Relaxed structures: Ti5Te4

In Ti5Te4, every Ti atom was replaced by Zr, Nb, Sn or Hf. Each began in the structure of Ti5Te4, and the atoms and the lattice relaxed within its symmetry.

Sn5Te4 (I4/mmm), unstable to distortion according to a learned potential, relaxed in PBEsol (VASP):
{"group": "I4/mmm", "cell": {"a": 11.904, "c": 3.991}, "sites": [["Sn", "2a", 0, 0, 0], ["Sn", "8h", 0.1765, 0.1765, 0.5], ["Te", "8i", 0, 0.2695, 0]]}

Hf5Te4 (I4/m), held on the lattice of Ti5Te4, relaxed in r2SCAN (VASP):
{"group": "I4/m", "cell": {"a": 10.196, "c": 3.751}, "sites": [["Hf", "2a", 0, 0, 0], ["Hf", "8h", 0.1355, 0.1875, 0.5], ["Te", "8h", 0.046, 0.7076, 0]]}

Hf5Te4 (I4/m), held on the lattice of Ti5Te4, relaxed in PBEsol (VASP):
{"group": "I4/m", "cell": {"a": 10.08, "c": 3.657}, "sites": [["Hf", "2a", 0, 0, 0], ["Hf", "8h", 0.1366, 0.8131, 0.5], ["Te", "8h", 0.0443, 0.2971, 0]]}
